MnCuSn2S6 (Pm)

MnCuSn2S6 was derived from CuGeS3 (P21/m) by replacing Ge by Sn, then replacing 50% of the Cu by Mn in an ordered pattern.

Method
The geometry is from rev-vdW-DF2 (VASP, 500 eV cutoff) under symmetry constraints. Single-point runs followed with r2SCAN+rVV10 (VASP) and rMS-RPBEl (VASP).

Computing times, on virtual CPUs of a shared Intel Xeon server
Method | k-points | One run
rev-vdW-DF2 (VASP) | 5×9×3 | not given
r2SCAN+rVV10 (VASP) | 5×9×3 | not given
rMS-RPBEl (VASP) | 5×9×3 | not given
HSE06 (VASP) | 3×5×2 | not given
PBEsol+DMFT (w2dynamics) | 10×6×4 | 23 min on 8 CPUs
One run is the wall time to compute the 10-atom cell from scratch, at fixed geometry with those k-points, plus any analysis of its bands, orbitals and charges, which differs between methods. DMFT's k-points and times are for primitive cells, which can have fewer atoms, and one run covers its bands and all the iterations of its loop.

The formation energy's elemental references include antiferromagnetic fcc Mn and the S8 molecule. rMS-RPBEl is a regularised meta-GGA “made simple”, meant for molecules on metals. The density of states is a broadened average over interpolated bands, and can be 20% or more from the value at the Fermi level itself. The spins were started parallel, and another order may lie lower.

Properties
Property | rev-vdW-DF2 | r2SCAN+rVV10 | rMS-RPBEl
Formation energy (eV/atom) | −0.386 | n/a | n/a
Spin moment per atom (μB) | 0.43 | 0.45 | 0.44
Volume per atom (Å³) | 22.76 | n/a | n/a
Density of states within 0.4 eV of E_F (states/eV per atom) | 0.29 | 0.22 | 0.22

It has no band gap in rev-vdW-DF2, and the states at the Fermi level are mainly S p, Cu d and Mn d. Dynamical mean-field theory (PBEsol+DMFT in w2dynamics; U = 9.4 eV and J = 0.98 eV on Cu d; U = 6 eV and J = 0.76 eV on Mn d; a static U of 3 eV on S p) describes the paramagnet at 600 K. Such results depend on U and J, and some true Mott insulators stay metals. The paramagnet is a metal whose carriers scatter off the localised d electrons of Mn, so no mass enhancement is given. It has unscreened d moments of up to 4.2 μB.

Stability
Its rev-vdW-DF2 energy of mixing from CuSnS3 and MnSnS3 in the P21/m structure is −15 meV/atom.

Structure
The crystal is monoclinic (Pm). Its primitive cell in JSON:
{"lattice_angstrom": [[7.0557, 0.0, -0.131], [0.0, 3.6476, 0.0], [-1.7046, 0.0, 8.8752]], "species": ["S", "S", "S", "S", "S", "S", "Mn", "Cu", "Sn", "Sn"], "fractional": [[0.0401, 0.75, 0.8456], [0.9595, 0.25, 0.1591], [0.6273, 0.75, 0.8765], [0.3847, 0.25, 0.1174], [0.7324, 0.75, 0.4828], [0.256, 0.25, 0.5246], [0.1666, 0.75, 0.1213], [0.8269, 0.25, 0.8637], [0.3123, 0.75, 0.7056], [0.6943, 0.25, 0.3034]]}